W2In2GaC (Amm2)

W2In2GaC was built from W2Al2BC (Amm2; itself made from MoAlB by substitution) by replacing Al by In, then replacing B by Ga.

Structure relaxed by PBEsol in the program VASP. Relaxed separately: the machine-learned potential MACE-MPA-0.

Computing times, on virtual CPUs of a shared server
Method | k-points | One run
PBEsol (VASP) | 12×12×12 | 3.5 min on 12 CPUs
LAK (VASP) | 12×12×12 | 10 min on 16 CPUs
MACE-MPA-0 | n/a | under 1 s on 1 CPU
One run is the wall time to compute the 6-atom cell from scratch, at fixed geometry with those k-points, plus any analysis of its bands, orbitals and charges, which differs between methods.

An atom moved by 1.4 Å as the cell relaxed, so its bonds may not be those that it was built with. The cell's proportions changed by 36% as it relaxed. A machine-learned potential finds that this structure, once disturbed, distorts and gains at least 41 meV per atom. The density of states is a broadened average over interpolated bands, and can be 20% or more from the value at the Fermi level itself. The formation energy's elemental references include diamond-cubic C.

data_W2In2GaC
_symmetry_space_group_name_H-M 'Amm2'
_symmetry_Int_Tables_number 38
_cell_length_a 2.919
_cell_length_b 2.842
_cell_length_c 24.83
_cell_angle_alpha 90
_cell_angle_beta 90
_cell_angle_gamma 90
loop_
_atom_site_label
_atom_site_fract_x
_atom_site_fract_y
_atom_site_fract_z
Ga1 0 0 0.5294
C1 0.5 0 0.4171
In1 0.5 0 0.3152
In2 0 0 0.696
W1 0 0 0.9365
W2 0.5 0 0.1059

At 0 K, MACE-MPA-0 finds it unstable against strain. In PBEsol it is unstable against its elements.

Formation energy (eV/atom): PBEsol gives 0.422, MACE-MPA-0 gives 0.386
Volume per atom (Å³): PBEsol gives 17.16, MACE-MPA-0 gives 17.92
Density of states at E_F (states/eV per atom): PBEsol gives 0.50

It has no band gap in PBEsol.